Relaxed structures: TiO2

The crystal structure of TiO2 was changed from Pbca to anatase or Pnma. The composition was held, and the atoms and the lattice relaxed within each structure's symmetry.

TiO2 (Pbca), relaxed in LDA (CP2K):
{"group": "Pbca", "cell": {"a": 5.073, "b": 9.097, "c": 5.391}, "sites": [["O", "8c", 0.0344, 0.7302, 0.8897], ["O", "8c", 0.1845, 0.5106, 0.6491], ["Ti", "8c", 0.1388, 0.129, 0.9044]]}
